Computed properties of Al3TeSe3 (Pm)

This crystal was derived from In3Se4 (R-3m) by replacing In by Al, then replacing 25% of the Se by Te in an ordered pattern.

We optimised the atoms and lattice with plane-wave rev-vdW-DF2 in VASP, keeping the symmetry.

Computing times, on virtual CPUs of a shared Intel Xeon server
Method | k-points | One run
rev-vdW-DF2 (VASP) | 9×6×3 | 79 s on 6 CPUs
r2SCAN+D3(BJ) (VASP) | 9×6×3 | 5.2 min on 2 CPUs
One run is the wall time to compute the 14-atom cell from scratch, at fixed geometry with those k-points, plus any analysis of its bands, orbitals and charges, which differs between methods.

The density of states is a broadened average over interpolated bands, and can be 20% or more from the value at the Fermi level itself.

The crystal is monoclinic (Pm). Its primitive cell in fractional coordinates:
a, b, c = 3.807, 6.648, 12.868 Å; α, β, γ = 99.78°, 90°, 90°
Te 0 0.8631 0.6242
Te 0.5 0.227 0.1225
Se 0.5 0.362 0.6301
Se 0 0.1044 0.3713
Se 0.5 0.615 0.3684
Se 0 0.7256 0.1183
Se 0 0.3257 0.8769
Se 0.5 0.8186 0.8796
Al 0 0.9896 0.9966
Al 0.5 0.5262 0.9975
Al 0.5 0.0807 0.7345
Al 0 0.543 0.7245
Al 0.5 0.9122 0.2736
Al 0 0.4069 0.2818

Its rev-vdW-DF2 energy of mixing from Al3Se4 and Al3Te4 in the R-3m structure is +20 meV/atom.

Formation energy (eV/atom): rev-vdW-DF2 gives −0.645
Volume per atom (Å³): rev-vdW-DF2 gives 22.93
Density of states within 0.4 eV of E_F (states/eV per atom): rev-vdW-DF2 gives 0.19

It has no band gap in rev-vdW-DF2.